Relaxed structures: In3GaAl6As6Sb4

A uniaxial stress strained In3GaAl6As6Sb4 along [100]. Positive strain is tensile. Indices refer to the conventional cell of the ordered crystal (C2). On the tetragonal axes of the simpler crystal in which In and Ga aren't told apart, [100] is of the type <110>. The atoms and the rest of the lattice relaxed, so that the only stress is the imposed one.

In3GaAl6As6Sb4 (C2), -1% uniaxial strain along [100], relaxed in HSE06 (VASP):
{"group": "C2", "cell": {"a": 5.939, "b": 30.102, "c": 6.02, "beta": 90.0}, "sites": [["Al", "2a", 0, 0.106, 0], ["Al", "2a", 0, 0.4999, 0], ["Al", "2a", 0, 0.8959, 0], ["Al", "2b", 0, 0.0015, 0.5], ["Al", "2b", 0, 0.395, 0.5], ["Al", "2b", 0, 0.6059, 0.5], ["As", "4c", 0.2389, 0.247, 0.7385], ["As", "4c", 0.2391, 0.1505, 0.2609], ["As", "4c", 0.2486, 0.8512, 0.7523], ["Ga", "2b", 0, 0.199, 0.5], ["In", "2a", 0, 0.2987, 0], ["In", "2a", 0, 0.6991, 0], ["In", "2b", 0, 0.7989, 0.5], ["Sb", "4c", 0.2474, 0.5533, 0.247], ["Sb", "4c", 0.2494, 0.9481, 0.2523]]}

In3GaAl6As6Sb4 (C2), -1% uniaxial strain along [100], relaxed in PBEsol (VASP):
{"group": "C2", "cell": {"a": 5.944, "b": 29.986, "c": 6.025, "beta": 90.01}, "sites": [["Al", "2a", 0, 0.1064, 0], ["Al", "2a", 0, 0.4998, 0], ["Al", "2a", 0, 0.8957, 0], ["Al", "2b", 0, 0.0017, 0.5], ["Al", "2b", 0, 0.3946, 0.5], ["Al", "2b", 0, 0.6062, 0.5], ["As", "4c", 0.2386, 0.1508, 0.2615], ["As", "4c", 0.2386, 0.2469, 0.7382], ["As", "4c", 0.2485, 0.8509, 0.7526], ["Ga", "2b", 0, 0.1992, 0.5], ["In", "2a", 0, 0.2984, 0], ["In", "2a", 0, 0.6992, 0], ["In", "2b", 0, 0.7988, 0.5], ["Sb", "4c", 0.2471, 0.5535, 0.2465], ["Sb", "4c", 0.2492, 0.948, 0.2529]]}

In3GaAl6As6Sb4 (C2), -1% uniaxial strain along [100], relaxed in r2SCAN (VASP):
{"group": "C2", "cell": {"a": 5.953, "b": 30.071, "c": 6.032, "beta": 90.01}, "sites": [["Al", "2a", 0, 0.1063, 0], ["Al", "2a", 0, 0.4999, 0], ["Al", "2a", 0, 0.8958, 0], ["Al", "2b", 0, 0.0016, 0.5], ["Al", "2b", 0, 0.3948, 0.5], ["Al", "2b", 0, 0.6061, 0.5], ["As", "4c", 0.2383, 0.2468, 0.7379], ["As", "4c", 0.2386, 0.1505, 0.2614], ["As", "4c", 0.2485, 0.8512, 0.7524], ["Ga", "2b", 0, 0.199, 0.5], ["In", "2a", 0, 0.2985, 0], ["In", "2a", 0, 0.6992, 0], ["In", "2b", 0, 0.7988, 0.5], ["Sb", "4c", 0.2473, 0.5535, 0.2469], ["Sb", "4c", 0.2493, 0.948, 0.2523]]}

In3GaAl6As6Sb4 (C2), +1% uniaxial strain along [100], relaxed in HSE06 (VASP):
{"group": "C2", "cell": {"a": 6.059, "b": 29.896, "c": 5.98, "beta": 90.0}, "sites": [["Al", "2a", 0, 0.106, 0], ["Al", "2a", 0, 0.5, 0], ["Al", "2a", 0, 0.8959, 0], ["Al", "2b", 0, 0.0015, 0.5], ["Al", "2b", 0, 0.395, 0.5], ["Al", "2b", 0, 0.606, 0.5], ["As", "4c", 0.2389, 0.247, 0.7386], ["As", "4c", 0.2392, 0.1505, 0.2609], ["As", "4c", 0.2485, 0.8512, 0.7522], ["Ga", "2b", 0, 0.199, 0.5], ["In", "2a", 0, 0.2987, 0], ["In", "2a", 0, 0.6991, 0], ["In", "2b", 0, 0.7989, 0.5], ["Sb", "4c", 0.2475, 0.5534, 0.247], ["Sb", "4c", 0.2495, 0.9481, 0.2522]]}

In3GaAl6As6Sb4 (C2), +1% uniaxial strain along [100], relaxed in PBEsol (VASP):
{"group": "C2", "cell": {"a": 6.064, "b": 29.777, "c": 5.985, "beta": 90.01}, "sites": [["Al", "2a", 0, 0.1064, 0], ["Al", "2a", 0, 0.4998, 0], ["Al", "2a", 0, 0.8957, 0], ["Al", "2b", 0, 0.0017, 0.5], ["Al", "2b", 0, 0.3946, 0.5], ["Al", "2b", 0, 0.6063, 0.5], ["As", "4c", 0.2386, 0.1508, 0.2615], ["As", "4c", 0.2387, 0.2469, 0.7382], ["As", "4c", 0.2484, 0.8509, 0.7525], ["Ga", "2b", 0, 0.1992, 0.5], ["In", "2a", 0, 0.2985, 0], ["In", "2a", 0, 0.6992, 0], ["In", "2b", 0, 0.7987, 0.5], ["Sb", "4c", 0.2471, 0.5535, 0.2466], ["Sb", "4c", 0.2493, 0.948, 0.2528]]}

In3GaAl6As6Sb4 (C2), +1% uniaxial strain along [100], relaxed in r2SCAN (VASP):
{"group": "C2", "cell": {"a": 6.073, "b": 29.87, "c": 5.993, "beta": 90.01}, "sites": [["Al", "2a", 0, 0.1063, 0], ["Al", "2a", 0, 0.5, 0], ["Al", "2a", 0, 0.8957, 0], ["Al", "2b", 0, 0.0015, 0.5], ["Al", "2b", 0, 0.3948, 0.5], ["Al", "2b", 0, 0.6062, 0.5], ["As", "4c", 0.2384, 0.2468, 0.7379], ["As", "4c", 0.2387, 0.1506, 0.2614], ["As", "4c", 0.2484, 0.8511, 0.7524], ["Ga", "2b", 0, 0.199, 0.5], ["In", "2a", 0, 0.2985, 0], ["In", "2a", 0, 0.6992, 0], ["In", "2b", 0, 0.7987, 0.5], ["Sb", "4c", 0.2474, 0.5535, 0.2469], ["Sb", "4c", 0.2494, 0.948, 0.2523]]}

In3GaAl6As6Sb4 (C2), +2% uniaxial strain along [100], relaxed in HSE06 (VASP):
{"group": "C2", "cell": {"a": 6.119, "b": 29.798, "c": 5.962, "beta": 90.0}, "sites": [["Al", "2a", 0, 0.106, 0], ["Al", "2a", 0, 0.5, 0], ["Al", "2a", 0, 0.8959, 0], ["Al", "2b", 0, 0.0015, 0.5], ["Al", "2b", 0, 0.395, 0.5], ["Al", "2b", 0, 0.606, 0.5], ["As", "4c", 0.239, 0.247, 0.7386], ["As", "4c", 0.2392, 0.1505, 0.2609], ["As", "4c", 0.2485, 0.8511, 0.7522], ["Ga", "2b", 0, 0.199, 0.5], ["In", "2a", 0, 0.2987, 0], ["In", "2a", 0, 0.6991, 0], ["In", "2b", 0, 0.7988, 0.5], ["Sb", "4c", 0.2475, 0.5534, 0.2471], ["Sb", "4c", 0.2495, 0.9481, 0.2522]]}

In3GaAl6As6Sb4 (C2), +2% uniaxial strain along [100], relaxed in PBEsol (VASP):
{"group": "C2", "cell": {"a": 6.125, "b": 29.676, "c": 5.966, "beta": 90.01}, "sites": [["Al", "2a", 0, 0.1064, 0], ["Al", "2a", 0, 0.4998, 0], ["Al", "2a", 0, 0.8957, 0], ["Al", "2b", 0, 0.0017, 0.5], ["Al", "2b", 0, 0.3946, 0.5], ["Al", "2b", 0, 0.6063, 0.5], ["As", "4c", 0.2387, 0.1508, 0.2615], ["As", "4c", 0.2387, 0.2469, 0.7382], ["As", "4c", 0.2484, 0.8509, 0.7524], ["Ga", "2b", 0, 0.1992, 0.5], ["In", "2a", 0, 0.2985, 0], ["In", "2a", 0, 0.6992, 0], ["In", "2b", 0, 0.7987, 0.5], ["Sb", "4c", 0.2472, 0.5536, 0.2467], ["Sb", "4c", 0.2493, 0.9479, 0.2527]]}

In3GaAl6As6Sb4 (C2), +2% uniaxial strain along [100], relaxed in r2SCAN (VASP):
{"group": "C2", "cell": {"a": 6.134, "b": 29.773, "c": 5.975, "beta": 90.0}, "sites": [["Al", "2a", 0, 0.1063, 0], ["Al", "2a", 0, 0.5, 0], ["Al", "2a", 0, 0.8957, 0], ["Al", "2b", 0, 0.0015, 0.5], ["Al", "2b", 0, 0.3948, 0.5], ["Al", "2b", 0, 0.6063, 0.5], ["As", "4c", 0.2384, 0.2468, 0.738], ["As", "4c", 0.2387, 0.1506, 0.2614], ["As", "4c", 0.2484, 0.8511, 0.7524], ["Ga", "2b", 0, 0.199, 0.5], ["In", "2a", 0, 0.2986, 0], ["In", "2a", 0, 0.6991, 0], ["In", "2b", 0, 0.7987, 0.5], ["Sb", "4c", 0.2474, 0.5535, 0.247], ["Sb", "4c", 0.2495, 0.948, 0.2522]]}

In3GaAl6As6Sb4 (C2), +2% uniaxial strain along [100], other dimensions held, relaxed in HSE06 (VASP):
{"group": "C2", "cell": {"a": 6.119, "b": 29.993, "c": 5.999, "beta": 90.0}, "sites": [["Al", "2a", 0, 0.106, 0], ["Al", "2a", 0, 0.5, 0], ["Al", "2a", 0, 0.8959, 0], ["Al", "2b", 0, 0.0014, 0.5], ["Al", "2b", 0, 0.3951, 0.5], ["Al", "2b", 0, 0.6059, 0.5], ["As", "4c", 0.239, 0.247, 0.7386], ["As", "4c", 0.2393, 0.1505, 0.2608], ["As", "4c", 0.2486, 0.8511, 0.7522], ["Ga", "2b", 0, 0.199, 0.5], ["In", "2a", 0, 0.2987, 0], ["In", "2a", 0, 0.6991, 0], ["In", "2b", 0, 0.7989, 0.5], ["Sb", "4c", 0.2476, 0.5533, 0.2472], ["Sb", "4c", 0.2495, 0.9481, 0.252]]}

In3GaAl6As6Sb4 (C2), +2% uniaxial strain along [100], other dimensions held, relaxed in PBEsol (VASP):
{"group": "C2", "cell": {"a": 6.125, "b": 29.879, "c": 6.004, "beta": 90.01}, "sites": [["Al", "2a", 0, 0.1063, 0], ["Al", "2a", 0, 0.4999, 0], ["Al", "2a", 0, 0.8957, 0], ["Al", "2b", 0, 0.0016, 0.5], ["Al", "2b", 0, 0.3947, 0.5], ["Al", "2b", 0, 0.6062, 0.5], ["As", "4c", 0.2388, 0.2469, 0.7383], ["As", "4c", 0.2388, 0.1508, 0.2613], ["As", "4c", 0.2485, 0.8509, 0.7524], ["Ga", "2b", 0, 0.1992, 0.5], ["In", "2a", 0, 0.2985, 0], ["In", "2a", 0, 0.6992, 0], ["In", "2b", 0, 0.7987, 0.5], ["Sb", "4c", 0.2473, 0.5535, 0.2468], ["Sb", "4c", 0.2494, 0.948, 0.2525]]}

In3GaAl6As6Sb4 (C2), +2% uniaxial strain along [100], other dimensions held, relaxed in r2SCAN (VASP):
{"group": "C2", "cell": {"a": 6.134, "b": 29.971, "c": 6.013, "beta": 90.01}, "sites": [["Al", "2a", 0, 0.1062, 0], ["Al", "2a", 0, 0.5, 0], ["Al", "2a", 0, 0.8957, 0], ["Al", "2b", 0, 0.0015, 0.5], ["Al", "2b", 0, 0.3949, 0.5], ["Al", "2b", 0, 0.6062, 0.5], ["As", "4c", 0.2386, 0.2469, 0.738], ["As", "4c", 0.2388, 0.1506, 0.2613], ["As", "4c", 0.2485, 0.8511, 0.7524], ["Ga", "2b", 0, 0.199, 0.5], ["In", "2a", 0, 0.2985, 0], ["In", "2a", 0, 0.6991, 0], ["In", "2b", 0, 0.7988, 0.5], ["Sb", "4c", 0.2475, 0.5535, 0.2471], ["Sb", "4c", 0.2495, 0.948, 0.252]]}
